Relaxed structures: ZrTi3Si4

In ZrTi3Si4, every Zr atom was replaced by Nb or Ta. Each began in the structure of ZrTi3Si4, and the atoms and the lattice relaxed within its symmetry.

ZrTi3Si4 (Pm), relaxed in optB88-vdW (VASP):
{"group": "Pm", "cell": {"a": 5.103, "b": 3.683, "c": 6.699, "beta": 90.56}, "sites": [["Si", "1a", 0.2805, 0, 0.6272], ["Si", "1a", 0.4861, 0, 0.1367], ["Si", "1b", 0.7692, 0.5, 0.2336], ["Si", "1b", 0.9835, 0.5, 0.7083], ["Ti", "1a", 0.7561, 0, 0.5012], ["Ti", "1b", 0.2571, 0.5, 0.3535], ["Ti", "1b", 0.5035, 0.5, 0.8514], ["Zr", "1a", 0.0002, 0, 0.0001]]}

ZrTi3Si4 (Pm), relaxed in rMS-RPBEl (VASP):
{"group": "Pm", "cell": {"a": 5.105, "b": 3.683, "c": 6.665, "beta": 90.59}, "sites": [["Si", "1a", 0.2767, 0, 0.6279], ["Si", "1a", 0.489, 0, 0.137], ["Si", "1b", 0.768, 0.5, 0.2328], ["Si", "1b", 0.9863, 0.5, 0.7085], ["Ti", "1a", 0.7537, 0, 0.5023], ["Ti", "1b", 0.2572, 0.5, 0.3525], ["Ti", "1b", 0.504, 0.5, 0.8498], ["Zr", "1a", 0.0014, 0, 0.0013]]}

ZrTi3Si4 (Pm), relaxed in r2SCAN+SOC (our DFT code):
{"group": "Pm", "cell": {"a": 5.084, "b": 3.675, "c": 6.65, "beta": 90.65}, "sites": [["Si", "1a", 0.278, 0, 0.6281], ["Si", "1a", 0.4876, 0, 0.1382], ["Si", "1b", 0.7667, 0.5, 0.2321], ["Si", "1b", 0.9866, 0.5, 0.7072], ["Ti", "1a", 0.7562, 0, 0.5011], ["Ti", "1b", 0.2575, 0.5, 0.3539], ["Ti", "1b", 0.5036, 0.5, 0.8515], ["Zr", "1a", 0, 0, 0.0001]]}

ZrTi3Si4 (Pm), relaxed in HSEsol (our DFT code):
{"group": "Pm", "cell": {"a": 5.04, "b": 3.644, "c": 6.557, "beta": 90.63}, "sites": [["Si", "1a", 0.279, 0, 0.6274], ["Si", "1a", 0.4867, 0, 0.1374], ["Si", "1b", 0.7683, 0.5, 0.2334], ["Si", "1b", 0.9851, 0.5, 0.7072], ["Ti", "1a", 0.7557, 0, 0.5021], ["Ti", "1b", 0.258, 0.5, 0.3533], ["Ti", "1b", 0.5034, 0.5, 0.8503], ["Zr", "1a", 0, 0, 0.001]]}

ZrTi3Si4 (Pm), relaxed in HSE06 (our DFT code):
{"group": "Pm", "cell": {"a": 5.071, "b": 3.663, "c": 6.608, "beta": 90.59}, "sites": [["Si", "1a", 0.2785, 0, 0.6274], ["Si", "1a", 0.4871, 0, 0.1372], ["Si", "1b", 0.768, 0.5, 0.2333], ["Si", "1b", 0.9854, 0.5, 0.7076], ["Ti", "1a", 0.7554, 0, 0.5023], ["Ti", "1b", 0.2576, 0.5, 0.3533], ["Ti", "1b", 0.5037, 0.5, 0.8501], ["Zr", "1a", 0.0005, 0, 0.0011]]}

ZrTi3Si4 (Pm), relaxed in WC (SIESTA):
{"group": "Pm", "cell": {"a": 5.07, "b": 3.665, "c": 6.626, "beta": 90.65}, "sites": [["Si", "1a", 0.2797, 0, 0.628], ["Si", "1a", 0.4859, 0, 0.1374], ["Si", "1b", 0.7689, 0.5, 0.2324], ["Si", "1b", 0.9849, 0.5, 0.708], ["Ti", "1a", 0.7562, 0, 0.5011], ["Ti", "1b", 0.2575, 0.5, 0.3537], ["Ti", "1b", 0.5037, 0.5, 0.8516], ["Zr", "1a", 0.9995, 0, 0]]}

NbTi3Si4 (Pm), relaxed in r2SCAN (our DFT code):
{"group": "Pm", "cell": {"a": 5.007, "b": 3.655, "c": 6.504, "beta": 90.01}, "sites": [["Nb", "1a", 0.0019, 0, 0.9992], ["Si", "1a", 0.2757, 0, 0.3692], ["Si", "1a", 0.4867, 0, 0.8661], ["Si", "1b", 0.7683, 0.5, 0.7744], ["Si", "1b", 0.9862, 0.5, 0.2849], ["Ti", "1a", 0.7575, 0, 0.4981], ["Ti", "1b", 0.2577, 0.5, 0.6484], ["Ti", "1b", 0.5022, 0.5, 0.1475]]}

NbTi3Si4 (Pm), relaxed in optB88-vdW (VASP):
{"group": "Pm", "cell": {"a": 5.034, "b": 3.662, "c": 6.565, "beta": 90.07}, "sites": [["Nb", "1a", 0.0021, 0, 0.9993], ["Si", "1a", 0.2783, 0, 0.3705], ["Si", "1a", 0.485, 0, 0.8673], ["Si", "1b", 0.7703, 0.5, 0.7724], ["Si", "1b", 0.9835, 0.5, 0.2844], ["Ti", "1a", 0.7574, 0, 0.498], ["Ti", "1b", 0.2574, 0.5, 0.6483], ["Ti", "1b", 0.5022, 0.5, 0.1477]]}

NbTi3Si4 (Pm), relaxed in HSEsol (our DFT code):
{"group": "Pm", "cell": {"a": 4.966, "b": 3.622, "c": 6.418, "beta": 90.02}, "sites": [["Nb", "1a", 0.0012, 0, 0.9994], ["Si", "1a", 0.2775, 0, 0.3696], ["Si", "1a", 0.4853, 0, 0.8664], ["Si", "1b", 0.7696, 0.5, 0.7735], ["Si", "1b", 0.9846, 0.5, 0.2853], ["Ti", "1a", 0.7578, 0, 0.4975], ["Ti", "1b", 0.2583, 0.5, 0.6484], ["Ti", "1b", 0.5018, 0.5, 0.1479]]}

NbTi3Si4 (Pm), relaxed in HSE06 (our DFT code):
{"group": "Pm", "cell": {"a": 4.994, "b": 3.641, "c": 6.468, "beta": 90.07}, "sites": [["Nb", "1a", 0.0017, 0, 0.9994], ["Si", "1a", 0.2769, 0, 0.3694], ["Si", "1a", 0.4857, 0, 0.8666], ["Si", "1b", 0.7693, 0.5, 0.7738], ["Si", "1b", 0.985, 0.5, 0.2849], ["Ti", "1a", 0.7575, 0, 0.4975], ["Ti", "1b", 0.2581, 0.5, 0.6484], ["Ti", "1b", 0.5021, 0.5, 0.148]]}

TaTi3Si4 (Pm), relaxed in r2SCAN (our DFT code):
{"group": "Pm", "cell": {"a": 4.994, "b": 3.657, "c": 6.48, "beta": 90.08}, "sites": [["Si", "1a", 0.2764, 0, 0.3694], ["Si", "1a", 0.4868, 0, 0.8662], ["Si", "1b", 0.7679, 0.5, 0.7741], ["Si", "1b", 0.9862, 0.5, 0.2848], ["Ta", "1a", 0.002, 0, 0.9987], ["Ti", "1a", 0.7588, 0, 0.4981], ["Ti", "1b", 0.2564, 0.5, 0.6499], ["Ti", "1b", 0.5018, 0.5, 0.1467]]}

TaTi3Si4 (Pm), relaxed in optB88-vdW (VASP):
{"group": "Pm", "cell": {"a": 5.022, "b": 3.664, "c": 6.542, "beta": 90.15}, "sites": [["Si", "1a", 0.2789, 0, 0.3707], ["Si", "1a", 0.4851, 0, 0.8674], ["Si", "1b", 0.77, 0.5, 0.7723], ["Si", "1b", 0.9833, 0.5, 0.284], ["Ta", "1a", 0.0023, 0, 0.9988], ["Ti", "1a", 0.7587, 0, 0.4982], ["Ti", "1b", 0.2561, 0.5, 0.6498], ["Ti", "1b", 0.5017, 0.5, 0.1467]]}

TaTi3Si4 (Pm), relaxed in rMS-RPBEl (VASP):
{"group": "Pm", "cell": {"a": 5.012, "b": 3.666, "c": 6.498, "beta": 90.18}, "sites": [["Si", "1a", 0.2762, 0, 0.3695], ["Si", "1a", 0.4868, 0, 0.867], ["Si", "1b", 0.7684, 0.5, 0.7741], ["Si", "1b", 0.9857, 0.5, 0.2832], ["Ta", "1a", 0.0028, 0, 0.9978], ["Ti", "1a", 0.7588, 0, 0.4979], ["Ti", "1b", 0.2557, 0.5, 0.6505], ["Ti", "1b", 0.5018, 0.5, 0.1479]]}

TaTi3Si4 (Pm), relaxed in r2SCAN+SOC (our DFT code):
{"group": "Pm", "cell": {"a": 4.993, "b": 3.657, "c": 6.48, "beta": 90.09}, "sites": [["Si", "1a", 0.2764, 0, 0.3694], ["Si", "1a", 0.4867, 0, 0.8663], ["Si", "1b", 0.7681, 0.5, 0.7742], ["Si", "1b", 0.9861, 0.5, 0.2846], ["Ta", "1a", 0.0019, 0, 0.9988], ["Ti", "1a", 0.7589, 0, 0.4982], ["Ti", "1b", 0.2564, 0.5, 0.6498], ["Ti", "1b", 0.5017, 0.5, 0.1466]]}

TaTi3Si4 (Pm), relaxed in HSEsol (our DFT code):
{"group": "Pm", "cell": {"a": 4.958, "b": 3.625, "c": 6.403, "beta": 90.05}, "sites": [["Si", "1a", 0.2783, 0, 0.3699], ["Si", "1a", 0.4854, 0, 0.8662], ["Si", "1b", 0.7689, 0.5, 0.7726], ["Si", "1b", 0.9849, 0.5, 0.2859], ["Ta", "1a", 0.0011, 0, 0.999], ["Ti", "1a", 0.759, 0, 0.4976], ["Ti", "1b", 0.2571, 0.5, 0.6495], ["Ti", "1b", 0.5016, 0.5, 0.1471]]}

TaTi3Si4 (Pm), relaxed in HSE06 (our DFT code):
{"group": "Pm", "cell": {"a": 4.986, "b": 3.644, "c": 6.453, "beta": 90.09}, "sites": [["Si", "1a", 0.2777, 0, 0.3698], ["Si", "1a", 0.4858, 0, 0.8664], ["Si", "1b", 0.7686, 0.5, 0.7729], ["Si", "1b", 0.9853, 0.5, 0.2855], ["Ta", "1a", 0.0016, 0, 0.9989], ["Ti", "1a", 0.7586, 0, 0.4976], ["Ti", "1b", 0.2568, 0.5, 0.6495], ["Ti", "1b", 0.5019, 0.5, 0.1472]]}

TaTi3Si4 (Pm), relaxed in WC (SIESTA):
{"group": "Pm", "cell": {"a": 4.987, "b": 3.652, "c": 6.466, "beta": 90.07}, "sites": [["Si", "1a", 0.2786, 0, 0.3702], ["Si", "1a", 0.4846, 0, 0.8666], ["Si", "1b", 0.7698, 0.5, 0.7732], ["Si", "1b", 0.9846, 0.5, 0.2844], ["Ta", "1a", 0.0011, 0, 0.999], ["Ti", "1a", 0.7594, 0, 0.4983], ["Ti", "1b", 0.2566, 0.5, 0.6495], ["Ti", "1b", 0.5016, 0.5, 0.1466]]}
